Relaxed structures: LaCrO3

In LaCrO3, the spins of the Cr atoms were started parallel, alternating in sign from one plane of Cr to the next, or absent. Indices refer to the conventional cell of the ordered crystal (Pnma). The atoms, the lattice and the sizes of the moments relaxed in each state.

LaCrO3 (Pnma), spins ferromagnetic, relaxed in PBE:
{"group": "Pnma", "cell": {"a": 5.558, "b": 7.829, "c": 5.535}, "sites": [["Cr", "4a", 0, 0, 0], ["La", "4c", 0.035, 0.25, 0.493], ["O", "4c", 0.0149, 0.75, 0.0751], ["O", "8d", 0.2142, 0.5402, 0.7143]]}

LaCrO3 (Pnma), spins alternating (001) planes, relaxed in PBE:
{"group": "Pnma", "cell": {"a": 5.522, "b": 7.829, "c": 5.526}, "sites": [["Cr", "4a", 0, 0, 0], ["La", "4c", 0.0297, 0.75, 0.5057], ["O", "4c", 0.0136, 0.25, 0.9262], ["O", "8d", 0.2198, 0.0379, 0.2802]]}

LaCrO3 (Pnma), spins alternating (010) planes, relaxed in PBE:
{"group": "Pnma", "cell": {"a": 5.562, "b": 7.797, "c": 5.528}, "sites": [["Cr", "4a", 0, 0, 0], ["La", "4c", 0.0355, 0.75, 0.493], ["O", "4c", 0.0119, 0.25, 0.069], ["O", "8d", 0.2126, 0.0382, 0.7125]]}

LaCrO3 (Pnma), spins alternating (110) planes, relaxed in PBE:
{"group": "Pnma", "cell": {"a": 5.528, "b": 7.802, "c": 5.523}, "sites": [["Cr", "4a", 0, 0, 0], ["La", "4c", 0.0306, 0.25, 0.5058], ["O", "4c", 0.0115, 0.75, 0.931], ["O", "8d", 0.2179, 0.5367, 0.2821]]}

LaCrO3 (Pnma), no spin, relaxed in PBE:
{"group": "Pnma", "cell": {"a": 5.424, "b": 7.756, "c": 5.471}, "sites": [["Cr", "4a", 0, 0, 0], ["La", "4c", 0.0163, 0.25, 0.4976], ["O", "4c", 0.0026, 0.75, 0.061], ["O", "8d", 0.2321, 0.5295, 0.7319]]}
